Relaxed structures from a DFT study of interstitial Cl in As2Se3 (C2/m)

They can include metastable forms and reference structures, such as a clean host or a free molecule. Learned potentials proposed many of the starting structures, and made any amorphous part.

A periodic cell (40 As, 1 Cl and 60 Se atoms, charge +1), relaxed in r2SCAN+rVV10:
101
Lattice="-13.6814 0 -0.0324 -6.0329 9.333 -9.487 -6.0329 -9.333 -9.487" pbc="T T T"
Se -13.916 0.027 -18.668
As -16.26 -0.006 -17.644
Se -11.871 -1.851 -16.277
Se -18.686 -0.019 -16.247
Se -11.795 1.897 -16.048
Se -15.453 -1.866 -15.818
Se -22.294 -0.008 -15.845
Se -15.456 1.864 -15.833
As -10.875 -3.699 -14.899
As -17.677 -1.872 -14.868
As -10.862 -0.036 -14.862
As -17.678 1.873 -14.896
As -10.569 3.55 -14.454
As -14.079 -3.74 -13.616
As -20.931 -1.871 -13.593
As -14.089 0.012 -13.608
As -20.891 1.841 -13.63
As -14.107 3.755 -13.568
Se -9.526 -5.576 -12.719
Se -16.306 -3.734 -12.672
Se -16.325 -0.01 -12.669
Se -9.455 1.812 -12.661
Se -16.35 3.735 -12.699
Se -9.492 -1.847 -12.646
Se -9.45 5.57 -12.622
Se -13.041 -5.606 -12.279
Se -19.903 3.704 -12.254
Se -19.97 -3.741 -12.213
Se -13.092 -1.854 -12.239
Se -19.921 -0.019 -12.224
Se -13.105 1.882 -12.214
Se -13.181 5.628 -12.13
As -8.842 -7.529 -10.872
As -8.795 -3.746 -10.881
As -15.563 -1.83 -10.862
As -15.545 -5.646 -10.835
As -15.559 1.899 -10.799
As -8.695 3.713 -10.767
As -15.604 5.62 -10.826
As -8.684 -0.054 -10.706
As -8.691 7.436 -10.707
Se -17.831 -5.603 -9.902
Se -17.882 -1.848 -9.859
Se -11.167 -7.509 -9.818
Se -11.125 -3.736 -9.829
Se -11.055 0.003 -9.811
Se -17.903 1.867 -9.821
Se -11.036 3.722 -9.818
Se -17.968 5.611 -9.816
Se -11.064 7.447 -9.798
Se -7.977 -5.777 -9.388
Se -7.881 -1.871 -9.18
Se -14.676 0.047 -9.212
Se -14.71 3.772 -9.208
Se -7.85 5.611 -9.155
Se -14.723 7.451 -9.192
Se -14.712 -7.484 -9.144
Se -14.768 -3.712 -9.11
Se -7.837 1.844 -9.097
As -17.041 -3.711 -8.295
As -10.295 -5.624 -8.242
As -10.228 -1.878 -8.178
As -16.987 0.058 -8.203
As -10.185 1.853 -8.166
As -17.059 3.784 -8.222
As -10.229 5.59 -8.166
As -17.078 7.467 -8.209
As -17.035 -7.47 -8.134
Cl -6.388 -4.366 -7.808
Se -12.658 -5.611 -6.798
Se -12.653 -1.856 -6.782
Se -12.656 1.876 -6.77
Se -5.824 3.774 -6.785
Se -12.64 5.594 -6.773
Se -5.748 0.043 -6.669
Se -9.442 -3.746 -6.365
Se -16.118 -1.819 -6.353
Se -16.235 1.915 -6.362
Se -16.28 5.625 -6.364
Se -16.191 -5.62 -6.255
Se -9.432 -0.014 -6.325
Se -9.419 3.729 -6.32
Se -5.812 -3.523 -5.808
As -11.641 -3.73 -5.407
As -11.669 0.002 -5.404
As -4.793 1.969 -5.391
As -11.652 3.729 -5.39
As -4.506 -1.527 -5.182
As -14.875 -0.017 -4.159
As -14.87 -3.753 -4.125
As -8.139 -1.856 -4.085
As -8.048 1.864 -4.11
As -14.913 3.727 -4.136
Se -3.474 -0.002 -3.268
Se -10.369 -1.835 -3.161
Se -10.288 1.9 -3.159
Se -13.903 -1.846 -2.751
Se -7.072 -0.013 -2.742
Se -13.972 1.872 -2.726
As -9.554 -0.002 -1.282
Se -11.883 0.036 -0.321

A periodic cell (20 As, 1 Cl and 30 Se atoms, charge +1), relaxed in r2SCAN+rVV10:
51
Lattice="-0.8078 0 9.4708 6.8407 -9.333 0.0162 6.8407 9.333 0.0162" pbc="T T T"
Se 5.044 -5.548 0.2
Se 11.883 -0.025 0.229
Se 4.981 -1.741 0.294
Se 4.977 5.499 0.304
Se 4.938 1.875 0.56
As 9.425 -3.801 1.32
As 2.581 -1.771 1.328
As 9.599 -0.082 1.312
As 9.585 3.827 1.305
As 2.588 1.884 1.395
Se 6.906 -7.443 2.642
Se 6.994 -3.612 2.604
Se 7.001 7.357 2.603
Se 7.177 0.018 2.772
Se 7.188 3.728 2.765
Se 3.24 0.031 3.139
Se 10.485 1.868 3.128
Se 3.248 3.747 3.118
Se 3.506 -3.615 3.195
Se 10.339 -1.966 3.192
As 7.828 -5.599 4.031
As 0.983 0.05 4.034
As 8.066 -1.875 4.078
As 8.301 1.871 4.073
As 8.067 5.628 4.08
As 4.693 -5.335 5.103
As 11.551 -0.233 5.127
As 5.012 -1.674 5.524
As 5.049 5.434 5.546
Cl 3.701 1.903 5.614
As 5.901 1.882 5.7
Se 9.413 -0.084 6.203
Se 9.406 3.834 6.208
Se 9.581 -3.862 6.264
Se 2.714 -1.712 6.25
Se 5.564 -7.463 6.529
Se 1 1.854 6.47
Se 5.818 -3.679 6.651
Se 5.844 7.448 6.662
Se 6.111 -0.076 7.157
Se 6.131 3.831 7.176
As 3.294 -3.667 8.041
As 10.137 -1.912 8.046
As 3.335 0.033 8.331
As 10.14 1.878 8.291
As 3.355 3.718 8.332
Se 7.847 -5.544 9.108
Se 7.869 -1.847 9.123
Se 0.994 -0.046 9.113
Se 7.862 5.604 9.15
Se 7.87 1.88 9.28

A periodic cell (40 As, 1 Cl and 60 Se atoms, charge +1), relaxed in r2SCAN+rVV10:
101
Lattice="-13.6814 0 -0.0324 -6.0329 9.333 -9.487 -6.0329 -9.333 -9.487" pbc="T T T"
Se -13.826 -0.048 -18.753
As -16.142 -0.008 -17.693
Se -11.855 -1.897 -16.327
Se -11.851 1.873 -16.332
Se -18.535 0.001 -16.179
Se -22.284 0.014 -15.993
Se -15.265 1.864 -15.91
Se -15.316 -1.884 -15.75
As -10.86 0.016 -14.956
As -10.863 3.726 -14.959
As -10.843 -3.662 -14.852
As -17.483 1.886 -14.921
As -17.45 -1.684 -14.657
As -14.151 3.924 -13.871
As -14.122 -0.152 -13.837
As -14.052 -3.763 -13.572
As -20.857 -1.771 -13.593
As -20.02 1.885 -13.572
Cl -8.564 1.931 -13.326
Se -16.356 -0.033 -12.916
Se -16.353 3.777 -12.894
Se -9.529 -5.57 -12.672
Se -9.424 -1.73 -12.69
Se -9.415 5.492 -12.696
Se -16.305 -3.739 -12.643
Se -11.139 1.794 -12.431
Se -19.961 -3.697 -12.295
Se -13.074 -1.877 -12.317
Se -13.428 1.847 -12.272
Se -13.066 5.611 -12.327
Se -13.057 -5.609 -12.174
Se -19.685 -0.044 -12.111
Se -19.675 3.802 -12.081
As -8.671 -7.475 -10.854
As -15.55 -5.632 -10.822
As -8.709 -3.671 -10.838
As -15.592 -1.914 -10.795
As -15.573 5.644 -10.795
As -8.724 7.368 -10.831
As -8.769 -0.001 -10.66
As -8.753 3.716 -10.618
As -15.664 1.863 -10.508
Se -17.901 -5.587 -9.92
Se -17.903 -1.819 -9.861
Se -11.016 -7.456 -9.757
Se -11.068 -3.723 -9.796
Se -17.881 5.576 -9.842
Se -11.083 7.448 -9.796
Se -11.068 -0.086 -9.728
Se -17.977 1.887 -9.682
Se -11.075 3.784 -9.724
Se -7.784 -5.548 -9.285
Se -7.836 -1.758 -9.263
Se -7.842 5.507 -9.256
Se -14.672 -7.454 -9.161
Se -14.702 -3.68 -9.189
Se -14.678 7.424 -9.194
Se -14.743 0.042 -9.099
Se -14.729 3.683 -9.112
Se -7.872 1.885 -8.956
As -17.027 -7.465 -8.247
As -10.116 -5.595 -8.222
As -17.046 -3.81 -8.233
As -17.028 7.542 -8.221
As -10.34 -1.864 -8.143
As -17.108 -0.088 -8.109
As -17.101 3.816 -8.104
As -10.398 5.594 -8.136
As -10.171 1.87 -7.978
Se -5.83 -3.718 -6.814
Se -12.578 -1.851 -6.805
Se -12.614 5.559 -6.831
Se -12.492 -5.565 -6.716
Se -5.802 -0.035 -6.656
Se -12.699 1.852 -6.727
Se -5.794 3.77 -6.679
Se -16.26 -5.579 -6.529
Se -16.259 -1.911 -6.346
Se -9.461 0.022 -6.261
Se -16.273 1.869 -6.264
Se -9.49 3.712 -6.26
Se -16.245 5.651 -6.32
Se -9.263 -3.708 -6.225
As -11.734 -0.022 -5.388
As -11.764 3.751 -5.398
As -4.802 -1.927 -5.343
As -4.79 1.867 -5.264
As -11.437 -3.869 -5.183
As -14.975 -0.023 -4.203
As -14.977 3.752 -4.211
As -14.808 -3.822 -4.085
As -7.994 -1.819 -4.079
As -8.007 1.871 -4.061
Se -3.504 -0.019 -3.196
Se -10.249 -1.844 -3.147
Se -10.258 1.87 -3.136
Se -13.921 -1.888 -2.798
Se -13.96 1.86 -2.844
Se -7.013 0.033 -2.674
As -9.501 0.024 -1.323
Se -11.855 -0.026 -0.418

A periodic cell (20 As, 1 Cl and 30 Se atoms, charge +1), relaxed in r2SCAN+rVV10:
51
Lattice="-0.8078 0 9.4708 6.8407 -9.333 0.0162 6.8407 9.333 0.0162" pbc="T T T"
Se 5.033 1.756 0.213
Se 4.939 -1.817 0.332
Se 11.931 -0.036 0.339
Se 4.968 5.426 0.347
Se 5.075 -5.559 0.38
As 2.618 -1.886 1.236
As 2.616 1.698 1.323
As 9.632 3.838 1.398
As 9.588 -4.039 1.468
As 9.623 0.067 1.557
Se 7.061 3.664 2.696
Se 6.995 7.392 2.74
Se 7.141 -7.535 2.77
Se 7.164 0.008 2.759
Se 7.098 -3.803 2.914
Se 10.317 -1.906 3.148
Se 3.393 -3.789 3.156
Se 3.418 -0.172 3.224
Se 3.501 3.654 3.188
Se 10.315 1.881 3.431
As 1.194 -0.089 4.123
As 7.933 5.547 4.059
As 8.126 -1.954 4.183
As 7.994 1.879 4.154
As 8.135 -5.644 4.279
As 4.777 -5.655 5.273
As 4.704 -1.92 5.277
As 4.72 1.832 5.335
As 11.84 -0.013 5.416
As 4.729 5.572 5.438
Se 9.319 -3.76 6.179
Se 2.495 1.774 6.186
Se 2.512 -1.995 6.277
Se 9.606 0.042 6.293
Se 9.449 3.699 6.394
Se 5.932 -7.418 6.639
Se 5.75 -3.791 6.618
Se 5.69 -0.068 6.617
Se 5.696 3.69 6.758
Se 5.638 7.413 6.943
As 3.379 -3.74 8.088
As 3.318 -0.062 8.143
As 10.093 -1.57 8.168
As 10.288 1.973 8.245
As 3.352 3.639 8.257
Se 7.617 -0.668 8.921
Cl 7.149 -2.962 9.111
Se 0.942 -0.066 9.125
Se 7.942 1.893 9.057
Se 7.881 5.493 9.153
Se 7.826 -5.836 9.326

A periodic cell (40 As, 1 Cl and 60 Se atoms, charge +1), relaxed in r2SCAN+rVV10:
101
Lattice="-13.6814 0 -0.0324 -6.0329 9.333 -9.487 -6.0329 -9.333 -9.487" pbc="T T T"
Se -13.815 0.026 -18.634
As -16.165 0.052 -17.648
Se -18.623 0.047 -16.275
Se -11.824 -1.852 -16.206
Se -11.783 1.889 -16.209
Se -15.388 -1.831 -15.785
Se -15.395 1.903 -15.759
Se -22.252 -0.029 -15.738
As -17.618 -1.824 -14.852
As -17.669 1.93 -14.922
As -10.872 -3.704 -14.82
As -10.814 0.016 -14.814
As -10.804 3.729 -14.769
As -21.071 -1.839 -13.761
As -20.956 1.92 -13.668
As -14.195 -3.694 -13.592
As -13.966 0.087 -13.619
As -14.032 3.801 -13.585
Se -16.399 -3.712 -12.706
Se -16.183 0.124 -12.675
Se -9.491 1.915 -12.688
Se -9.444 5.655 -12.675
Se -9.496 -5.572 -12.59
Se -9.554 -1.858 -12.642
Se -16.255 3.774 -12.604
Se -19.99 -3.718 -12.441
Se -19.981 0.015 -12.441
Se -12.971 1.961 -12.262
Se -13.142 -5.554 -12.197
Se -19.913 3.753 -12.238
Se -13.055 5.656 -12.175
Se -13.243 -1.811 -12.086
As -8.649 -7.43 -10.771
As -15.498 -5.587 -10.765
As -8.666 -3.707 -10.83
As -15.592 -1.552 -10.842
As -8.706 0.031 -10.778
As -15.456 2.031 -10.754
As -8.685 3.761 -10.769
As -15.499 5.669 -10.791
As -8.661 7.518 -10.761
Se -18.099 -0.638 -10.082
Cl -18.569 -2.913 -9.897
Se -17.807 1.976 -9.89
Se -10.988 -7.443 -9.797
Se -11.009 -3.73 -9.817
Se -11.033 0.046 -9.804
Se -11.024 3.777 -9.773
Se -17.847 5.622 -9.772
Se -11.004 7.507 -9.767
Se -17.857 -5.764 -9.72
Se -14.626 -7.454 -9.207
Se -7.782 -5.538 -9.166
Se -14.608 0.036 -9.153
Se -7.816 1.902 -9.184
Se -7.801 5.606 -9.157
Se -14.701 -3.759 -9.147
Se -7.869 -1.782 -9.142
Se -14.626 3.811 -9.087
Se -14.652 7.528 -9.143
As -17.008 -7.544 -8.217
As -10.113 -5.539 -8.201
As -10.173 -1.817 -8.186
As -10.17 1.912 -8.155
As -10.137 5.648 -8.161
As -17.008 7.521 -8.2
As -16.926 -3.962 -8.059
As -16.945 3.876 -8.09
As -16.903 0.12 -7.982
Se -12.611 -5.571 -6.819
Se -12.65 -1.844 -6.759
Se -12.593 1.901 -6.752
Se -5.726 0.048 -6.702
Se -5.779 3.754 -6.707
Se -12.581 5.649 -6.715
Se -5.799 -3.735 -6.59
Se -16.224 -1.839 -6.361
Se -16.204 -5.586 -6.321
Se -9.392 -3.689 -6.315
Se -9.396 0.015 -6.316
Se -9.354 3.757 -6.284
Se -16.252 5.594 -6.304
Se -16.204 1.954 -6.164
As -11.643 -3.698 -5.431
As -11.629 0.037 -5.39
As -4.752 -1.859 -5.311
As -4.79 1.917 -5.283
As -11.572 3.795 -5.323
As -14.948 3.72 -4.197
As -14.836 -3.694 -4.086
As -8.023 -1.841 -4.085
As -14.852 0.023 -4.091
As -8.072 1.9 -4.097
Se -10.258 -1.869 -3.15
Se -10.295 1.859 -3.184
Se -3.404 0.035 -3.116
Se -13.867 1.909 -2.776
Se -13.855 -1.842 -2.703
Se -7.062 0.033 -2.692
As -9.458 0.024 -1.34
Se -11.845 -0.005 -0.318

A periodic cell (20 As, 1 Cl and 30 Se atoms, charge +1), relaxed in HSE06:
51
Lattice="-0.8078 0 9.4708 6.8407 -9.333 0.0162 6.8407 9.333 0.0162" pbc="T T T"
Se 4.966 -5.504 0.211
Se 4.971 1.814 0.203
Se 11.877 0.111 0.363
Se 4.953 5.59 0.382
As 2.602 -1.856 1.217
As 9.522 -3.696 1.26
As 2.73 1.867 1.333
As 9.488 3.81 1.294
As 9.595 0.058 1.392
Cl 6.336 -2.974 1.619
Se 7.098 7.472 2.634
Se 7.097 3.686 2.665
Se 7.194 -7.415 2.864
Se 7.196 -0.053 2.906
Se 3.37 -3.735 3.15
Se 3.468 0 3.135
Se 3.668 3.703 3.098
Se 10.41 -1.847 3.244
Se 10.319 1.897 3.198
Se 7.152 -3.941 3.53
As 1.252 -0.071 4.032
As 8.001 5.582 4.014
As 8.088 1.901 4.091
As 8.468 -5.864 4.287
As 8.355 -1.732 4.417
As 4.726 -1.846 5.35
As 4.73 -5.576 5.375
As 11.743 0.06 5.374
As 4.822 1.904 5.357
As 4.909 5.655 5.384
Se 2.481 -1.87 6.136
Se 2.5 1.907 6.197
Se 9.551 -3.648 6.316
Se 9.509 0.026 6.309
Se 9.349 3.722 6.283
Se 5.926 7.539 6.648
Se 5.79 -7.395 6.709
Se 5.654 0.025 6.729
Se 5.806 3.701 6.724
Se 5.612 -3.7 6.792
As 3.223 -3.733 8.018
As 3.147 0.093 8.025
As 10.259 -1.739 8.152
As 3.379 3.786 8.231
As 10.176 1.945 8.257
Se 8.021 -1.814 9.113
Se 7.917 -5.552 9.167
Se 0.915 0.054 9.2
Se 7.881 1.849 9.214
Se 7.739 5.61 9.214
Se 4.098 -1.675 9.464

A periodic cell (20 As, 1 Cl and 30 Se atoms, net moment 1 μB), relaxed in HSE06:
51
Lattice="-0.8078 0 9.4708 6.8407 -9.333 0.0162 6.8407 9.333 0.0162" pbc="T T T"
Se 4.995 1.829 0.138
Se 4.945 -5.516 0.237
Se 4.906 5.626 0.31
Se 11.821 0.099 0.391
As 9.461 -3.722 1.098
As 2.617 -1.815 1.156
As 2.807 1.875 1.369
As 9.484 3.74 1.406
As 9.567 0.184 1.497
Cl 6.309 -2.92 1.627
Se 7.077 3.712 2.712
Se 7.172 7.484 2.656
Se 7.262 -7.412 2.914
Se 7.124 -0.058 2.973
Se 3.555 0.014 3.115
Se 10.295 1.915 3.078
Se 3.735 3.685 3.101
Se 3.401 -3.797 3.221
Se 10.405 -1.83 3.336
Se 7.191 -3.995 3.519
As 1.359 -0.053 4.058
As 8.041 5.607 4.064
As 7.821 1.883 4.22
As 8.551 -5.866 4.336
As 8.332 -1.806 4.473
As 5.278 1.922 5.213
As 4.788 -1.88 5.342
As 4.885 5.729 5.268
As 11.604 0.074 5.367
As 4.713 -5.575 5.459
Se 2.539 -1.871 6.106
Se 2.436 1.93 6.234
Se 9.557 -3.656 6.262
Se 9.388 0.053 6.318
Se 9.306 3.721 6.331
Se 5.905 7.583 6.535
Se 5.708 0.016 6.726
Se 5.821 3.749 6.699
Se 5.676 -7.422 6.81
Se 5.637 -3.726 6.813
As 3.18 0.124 7.959
As 3.318 3.685 8.012
As 3.184 -3.75 8.084
As 10.242 -1.784 8.23
As 10.13 1.932 8.255
Se 7.982 -1.905 9.013
Se 7.9 -5.596 9.127
Se 0.937 0.037 9.217
Se 7.747 5.672 9.197
Se 7.815 1.847 9.29
Se 4.131 -1.639 9.404

A periodic cell (20 As, 1 Cl and 30 Se atoms, charge -1), relaxed in HSE06:
51
Lattice="-0.8078 0 9.4708 6.8407 -9.333 0.0162 6.8407 9.333 0.0162" pbc="T T T"
Se 4.88 -5.475 0.293
Se 4.885 1.738 0.294
Se 4.532 -1.867 0.538
Se 12.154 0.565 0.538
Se 5.31 5.037 0.521
As 9.848 -3.799 1.137
As 9.852 0.066 1.139
As 2.232 -1.863 1.223
As 2.575 1.842 1.358
As 9.407 3.762 1.384
Se 7.016 -7.348 2.819
Se 7.016 3.615 2.818
Se 7.186 -3.72 2.858
Se 7.19 -0.023 2.861
Se 3.146 -3.658 3.082
Se 3.152 -0.075 3.08
Se 6.666 7.468 3.142
Se 10.292 1.931 3.248
Se 3.453 3.672 3.233
Se 10.341 -1.87 3.557
As 1.012 0.074 4.147
As 8.002 -1.873 4.225
As 7.845 5.527 4.162
As 8.122 -5.499 4.274
As 8.124 1.757 4.278
As 11.386 0.007 5.223
As 4.535 5.615 5.194
As 4.789 -5.518 5.376
As 4.798 1.783 5.377
As 4.799 -1.87 5.455
Se 2.515 -1.867 6.171
Se 9.306 -3.829 6.302
Se 9.304 0.097 6.293
Se 2.556 1.814 6.328
Se 9.388 3.783 6.346
Se 5.591 7.474 6.603
Se 5.707 -7.327 6.679
Se 5.711 3.59 6.681
Se 5.731 -3.707 6.796
Se 5.734 -0.033 6.795
As 3.343 3.594 8.029
As 10.171 2.01 8.052
As 3.221 -3.702 8.226
As 3.227 -0.031 8.223
Se 9.267 -1.865 8.889
As 4.851 7.469 9.043
Se 0.907 0.111 9.07
Se 7.743 5.491 9.089
Se 7.91 -5.44 9.188
Se 7.905 1.702 9.193
Cl 6.568 -1.873 9.425

A periodic cell (20 As, 1 Cl and 30 Se atoms, charge +1), relaxed in DD-RSH-CAM:
51
Lattice="-0.8078 0 9.4708 6.8407 -9.333 0.0162 6.8407 9.333 0.0162" pbc="T T T"
Se 4.971 -5.502 0.208
Se 4.98 1.814 0.201
Se 11.887 0.109 0.36
Se 4.967 5.595 0.379
As 2.594 -1.855 1.223
As 9.532 -3.696 1.262
As 2.724 1.87 1.331
As 9.483 3.803 1.294
As 9.591 0.052 1.392
Cl 6.336 -2.968 1.61
Se 7.099 7.476 2.64
Se 7.099 3.683 2.665
Se 7.2 -7.408 2.855
Se 7.201 -0.06 2.9
Se 3.473 -0.001 3.14
Se 3.679 3.706 3.107
Se 3.371 -3.735 3.153
Se 10.328 1.899 3.203
Se 10.422 -1.849 3.253
Se 7.145 -3.942 3.531
As 1.254 -0.066 4.046
As 8.001 5.58 4.028
As 8.091 1.897 4.101
As 8.469 -5.852 4.291
As 8.359 -1.738 4.43
As 4.719 -1.846 5.33
As 4.823 1.903 5.348
As 4.72 -5.576 5.359
As 11.741 0.063 5.365
As 4.91 5.658 5.377
Se 2.47 -1.869 6.133
Se 2.493 1.906 6.206
Se 9.546 -3.65 6.314
Se 9.502 0.031 6.307
Se 9.336 3.718 6.278
Se 5.784 -7.39 6.71
Se 5.648 0.018 6.727
Se 5.802 3.698 6.729
Se 5.922 7.542 6.654
Se 5.603 -3.699 6.785
As 3.225 -3.733 8.018
As 3.153 0.095 8.021
As 10.27 -1.742 8.156
As 10.182 1.942 8.249
As 3.386 3.781 8.225
Se 8.021 -1.813 9.117
Se 7.915 -5.552 9.17
Se 0.908 0.061 9.199
Se 7.876 1.845 9.215
Se 7.731 5.609 9.217
Se 4.1 -1.679 9.461

A periodic cell (20 As, 1 Cl and 30 Se atoms, net moment 1 μB), relaxed in DD-RSH-CAM:
51
Lattice="-0.8078 0 9.4708 6.8407 -9.333 0.0162 6.8407 9.333 0.0162" pbc="T T T"
Se 4.99 1.815 0.14
Se 4.965 -5.506 0.198
Se 4.978 5.591 0.321
Se 11.882 0.12 0.368
As 9.551 -3.755 1.211
As 2.605 -1.808 1.211
As 2.743 1.876 1.31
As 9.487 3.753 1.376
As 9.597 0.114 1.457
Cl 6.267 -2.913 1.597
Se 7.107 3.69 2.7
Se 7.144 7.488 2.674
Se 7.245 -7.388 2.906
Se 7.175 -0.084 2.923
Se 3.521 0.012 3.134
Se 3.749 3.682 3.11
Se 3.394 -3.758 3.212
Se 10.312 1.906 3.152
Se 10.432 -1.848 3.337
Se 7.199 -3.989 3.487
As 1.323 -0.043 4.079
As 8.033 5.606 4.076
As 7.921 1.875 4.188
As 8.547 -5.856 4.332
As 8.331 -1.801 4.441
As 5.232 1.917 5.21
As 4.714 -1.873 5.304
As 11.616 0.082 5.346
As 4.869 5.719 5.305
As 4.666 -5.572 5.372
Se 2.467 -1.865 6.109
Se 2.425 1.926 6.249
Se 9.541 -3.647 6.312
Se 9.404 0.031 6.336
Se 9.274 3.714 6.304
Se 5.89 7.582 6.576
Se 5.682 -7.39 6.741
Se 5.664 0.003 6.711
Se 5.809 3.719 6.728
Se 5.587 -3.712 6.768
As 3.184 0.143 7.94
As 3.189 -3.748 8.057
As 3.371 3.712 8.057
As 10.272 -1.764 8.221
As 10.158 1.931 8.234
Se 8.023 -1.867 9.114
Se 7.905 -5.564 9.169
Se 0.915 0.056 9.228
Se 7.732 5.636 9.239
Se 7.841 1.833 9.294
Se 4.114 -1.649 9.415

A periodic cell (20 As, 1 Cl and 30 Se atoms, charge -1), relaxed in DD-RSH-CAM:
51
Lattice="-0.8078 0 9.4708 6.8407 -9.333 0.0162 6.8407 9.333 0.0162" pbc="T T T"
Se 4.881 -5.484 0.287
Se 4.886 1.748 0.288
Se 4.555 -1.867 0.531
Se 5.316 5.037 0.542
Se 12.159 0.566 0.556
As 9.841 -3.8 1.168
As 2.237 -1.864 1.218
As 9.844 0.068 1.169
As 2.562 1.852 1.356
As 9.396 3.751 1.379
Se 7.025 -7.351 2.818
Se 7.196 -3.713 2.835
Se 7.198 -0.028 2.837
Se 7.024 3.618 2.815
Se 3.161 -3.654 3.083
Se 3.166 -0.08 3.082
Se 6.66 7.469 3.132
Se 3.463 3.682 3.236
Se 10.302 1.922 3.251
Se 10.348 -1.869 3.535
As 8.006 -1.872 4.216
As 1.018 0.068 4.152
As 7.851 5.533 4.167
As 8.126 -5.487 4.277
As 8.127 1.747 4.28
As 11.389 0.001 5.228
As 4.54 5.614 5.203
As 4.783 -5.53 5.372
As 4.802 -1.869 5.449
As 4.791 1.797 5.373
Se 2.506 -1.867 6.171
Se 9.291 -3.824 6.295
Se 9.289 0.092 6.288
Se 2.542 1.825 6.316
Se 9.376 3.773 6.334
Se 5.593 7.472 6.613
Se 5.702 -7.346 6.687
Se 5.707 3.61 6.688
Se 5.733 -3.711 6.795
Se 5.736 -0.028 6.795
As 3.346 3.602 8.044
As 10.177 2.001 8.064
As 3.224 -3.702 8.212
As 3.229 -0.031 8.209
Se 9.256 -1.865 8.896
Se 0.896 0.118 9.068
Se 7.732 5.483 9.087
As 4.843 7.468 9.059
Se 7.904 -5.445 9.195
Se 7.899 1.707 9.199
Cl 6.566 -1.873 9.409

A periodic cell (20 As and 30 Se atoms), relaxed in HSE06:
50
Lattice="-0.8078 0 9.4708 6.8407 -9.333 0.0162 6.8407 9.333 0.0162" pbc="T T T"
Se 5.01 -5.6 0.301
Se 5.019 -1.856 0.309
Se 11.853 -0.006 0.304
Se 5.037 1.885 0.293
Se 5.026 5.614 0.271
As 9.561 -3.726 1.336
As 2.728 -1.852 1.306
As 9.566 0.02 1.347
As 2.753 1.872 1.349
As 9.568 3.755 1.34
Se 7.118 3.749 2.748
Se 7.12 7.482 2.743
Se 7.156 -7.462 2.765
Se 7.168 -3.73 2.765
Se 7.146 0.01 2.769
Se 3.463 -3.734 3.179
Se 10.346 -1.845 3.231
Se 3.487 -0.007 3.187
Se 10.318 1.888 3.191
Se 3.512 3.724 3.202
As 8.144 -5.599 4.112
As 8.143 -1.855 4.113
As 1.267 -0.001 4.077
As 8.107 1.885 4.09
As 8.084 5.613 4.075
As 4.858 -5.596 5.444
As 11.661 0.006 5.44
As 4.831 1.867 5.434
As 4.824 5.603 5.427
As 4.877 -1.866 5.455
Se 9.436 -3.734 6.285
Se 2.645 -1.865 6.287
Se 9.434 0.02 6.293
Se 2.608 1.856 6.288
Se 9.466 3.749 6.312
Se 5.797 -7.459 6.78
Se 5.83 -3.743 6.788
Se 5.821 0.008 6.785
Se 5.785 3.736 6.78
Se 5.78 7.479 6.765
As 3.342 -3.735 8.176
As 10.182 -1.856 8.207
As 3.357 0.006 8.187
As 10.171 1.868 8.194
As 3.35 3.739 8.186
Se 7.902 -5.584 9.243
Se 7.888 -1.872 9.236
Se 1.073 0.01 9.198
Se 7.891 1.857 9.207
Se 7.9 5.613 9.19
